Relaxed structures: Ni2Au2In3Sn

In Ni2Au2In3Sn, every Ni atom was replaced by Co, Cu or Pd. Each began in the structure of Ni2Au2In3Sn, and the atoms and the lattice relaxed within its symmetry.

Cu2Au2In3Sn (Pmm2), relaxed in PBEsol (VASP):
{"group": "Pmm2", "cell": {"a": 3.587, "b": 4.149, "c": 10.235}, "sites": [["Au", "1c", 0.5, 0, 0.909], ["Au", "1d", 0.5, 0.5, 0.0924], ["Cu", "1a", 0, 0, 0.4277], ["Cu", "1b", 0, 0.5, 0.5706], ["In", "1a", 0, 0, 0.1621], ["In", "1b", 0, 0.5, 0.8347], ["In", "1c", 0.5, 0, 0.6356], ["Sn", "1d", 0.5, 0.5, 0.3678]]}

Pd2Au2In3Sn (Pmm2), relaxed in PBEsol (VASP):
{"group": "Pmm2", "cell": {"a": 3.393, "b": 4.306, "c": 10.582}, "sites": [["Au", "1c", 0.5, 0, 0.9128], ["Au", "1d", 0.5, 0.5, 0.0883], ["In", "1a", 0, 0, 0.1574], ["In", "1b", 0, 0.5, 0.8391], ["In", "1c", 0.5, 0, 0.6403], ["Pd", "1a", 0, 0, 0.4144], ["Pd", "1b", 0, 0.5, 0.5835], ["Sn", "1d", 0.5, 0.5, 0.3642]]}

Pd2Au2In3Sn (Pmm2), held on the lattice of Ni2Au2In3Sn, relaxed in PBEsol (VASP):
{"group": "Pmm2", "cell": {"a": 3.406, "b": 4.09, "c": 10.428}, "sites": [["Au", "1c", 0.5, 0, 0.9124], ["Au", "1d", 0.5, 0.5, 0.0895], ["In", "1a", 0, 0, 0.1587], ["In", "1b", 0, 0.5, 0.8379], ["In", "1c", 0.5, 0, 0.6426], ["Pd", "1a", 0, 0, 0.4138], ["Pd", "1b", 0, 0.5, 0.5838], ["Sn", "1d", 0.5, 0.5, 0.3612]]}
